Relaxed structures: SrSiO3

In SrSiO3, one Sr atom in 8 was replaced by Rh or Ir. All runs used one cell of 40 atoms, in which the atoms and the lattice relaxed.

Rh substituting for Sr in SrSiO3 (Pm-3m), 1 in 8, spin-polarized, relaxed in HSE06:
{"group": "Pm-3m", "cell": {"a": 7.276}, "sites": [["O", "12i", 0, 0.2481, 0.2481], ["O", "12j", 0.2493, 0.2493, 0.5], ["Rh", "1a", 0, 0, 0], ["Si", "8g", 0.2486, 0.2486, 0.2486], ["Sr", "1b", 0.5, 0.5, 0.5], ["Sr", "3c", 0, 0.5, 0.5], ["Sr", "3d", 0, 0, 0.5]]}

Rh substituting for Sr in SrSiO3 (Pm-3m), 1 in 8, spin-polarized, relaxed in PBEsol:
{"group": "Pm-3m", "cell": {"a": 7.282}, "sites": [["O", "12i", 0, 0.2485, 0.2485], ["O", "12j", 0.2493, 0.2493, 0.5], ["Rh", "1a", 0, 0, 0], ["Si", "8g", 0.2485, 0.2485, 0.2485], ["Sr", "1b", 0.5, 0.5, 0.5], ["Sr", "3c", 0, 0.5, 0.5], ["Sr", "3d", 0, 0, 0.5]]}

Rh substituting for Sr in SrSiO3 (Pm-3m), 1 in 8, spin-polarized, relaxed in r2SCAN:
{"group": "Pm-3m", "cell": {"a": 7.294}, "sites": [["O", "12i", 0, 0.2483, 0.2483], ["O", "12j", 0.2492, 0.2492, 0.5], ["Rh", "1a", 0, 0, 0], ["Si", "8g", 0.2485, 0.2485, 0.2485], ["Sr", "1b", 0.5, 0.5, 0.5], ["Sr", "3c", 0, 0.5, 0.5], ["Sr", "3d", 0, 0, 0.5]]}

Ir substituting for Sr in SrSiO3 (Pm-3m), 1 in 8, spin-polarized, relaxed in HSE06:
{"group": "Pm-3m", "cell": {"a": 7.282}, "sites": [["Ir", "1a", 0, 0, 0], ["O", "12i", 0, 0.2491, 0.2491], ["O", "12j", 0.2495, 0.2495, 0.5], ["Si", "8g", 0.249, 0.249, 0.249], ["Sr", "1b", 0.5, 0.5, 0.5], ["Sr", "3c", 0, 0.5, 0.5], ["Sr", "3d", 0, 0, 0.5]]}

Ir substituting for Sr in SrSiO3 (Pm-3m), 1 in 8, spin-polarized, relaxed in PBEsol:
{"group": "Pm-3m", "cell": {"a": 7.288}, "sites": [["Ir", "1a", 0, 0, 0], ["O", "12i", 0, 0.2494, 0.2494], ["O", "12j", 0.2496, 0.2496, 0.5], ["Si", "8g", 0.249, 0.249, 0.249], ["Sr", "1b", 0.5, 0.5, 0.5], ["Sr", "3c", 0, 0.5, 0.5], ["Sr", "3d", 0, 0, 0.5]]}

Ir substituting for Sr in SrSiO3 (Pm-3m), 1 in 8, spin-polarized, relaxed in r2SCAN:
{"group": "Pm-3m", "cell": {"a": 7.3}, "sites": [["Ir", "1a", 0, 0, 0], ["O", "12i", 0, 0.2493, 0.2493], ["O", "12j", 0.2496, 0.2496, 0.5], ["Si", "8g", 0.249, 0.249, 0.249], ["Sr", "1b", 0.5, 0.5, 0.5], ["Sr", "3c", 0, 0.5, 0.5], ["Sr", "3d", 0, 0, 0.5]]}
